Relaxed structures: OsRuAl4

In OsRuAl4, a fraction x of the Ru atoms was replaced by Fe. Every composition used one cell of 12 atoms with 2 of these sites, and the atoms and the lattice relaxed.

OsRuAl4 (Pmc21), relaxed in r2SCAN:
{"group": "Pmc2_1", "cell": {"a": 4.155, "b": 7.958, "c": 5.044}, "sites": [["Al", "2a", 0, 0.2016, 0.1507], ["Al", "2a", 0, 0.4533, 0.6193], ["Al", "2b", 0.5, 0.0483, 0.3823], ["Al", "2b", 0.5, 0.2966, 0.8489], ["Os", "2b", 0.5, 0.3736, 0.3488], ["Ru", "2a", 0, 0.1257, 0.65]]}

OsRuAl4 (Pmc21), relaxed in PBEsol:
{"group": "Pmc2_1", "cell": {"a": 4.149, "b": 7.958, "c": 5.04}, "sites": [["Al", "2a", 0, 0.2017, 0.1511], ["Al", "2a", 0, 0.453, 0.6195], ["Al", "2b", 0.5, 0.0484, 0.3826], ["Al", "2b", 0.5, 0.2962, 0.8482], ["Os", "2b", 0.5, 0.3743, 0.3477], ["Ru", "2a", 0, 0.125, 0.651]]}

FeOs2RuAl8 (Pm), spin-polarized, relaxed in PBEsol:
{"group": "Pm", "cell": {"a": 5.022, "b": 4.113, "c": 7.921, "beta": 91.37}, "sites": [["Al", "1a", 0.1185, 0, 0.7944], ["Al", "1a", 0.144, 0, 0.4478], ["Al", "1a", 0.6177, 0, 0.695], ["Al", "1a", 0.654, 0, 0.0515], ["Al", "1b", 0.3493, 0.5, 0.9574], ["Al", "1b", 0.3977, 0.5, 0.3048], ["Al", "1b", 0.8368, 0.5, 0.5414], ["Al", "1b", 0.8879, 0.5, 0.2058], ["Fe", "1a", 0.6529, 0, 0.3711], ["Os", "1b", 0.3387, 0.5, 0.6295], ["Os", "1b", 0.845, 0.5, 0.8775], ["Ru", "1a", 0.1575, 0, 0.1237]]}

FeOsAl4 (Pmc21), spin-polarized, relaxed in PBEsol:
{"group": "Pmc2_1", "cell": {"a": 4.083, "b": 7.851, "c": 4.992}, "sites": [["Al", "2a", 0, 0.1922, 0.1458], ["Al", "2a", 0, 0.4501, 0.6191], ["Al", "2b", 0.5, 0.0488, 0.4013], ["Al", "2b", 0.5, 0.2896, 0.8402], ["Fe", "2a", 0, 0.1257, 0.6524], ["Os", "2b", 0.5, 0.375, 0.3411]]}
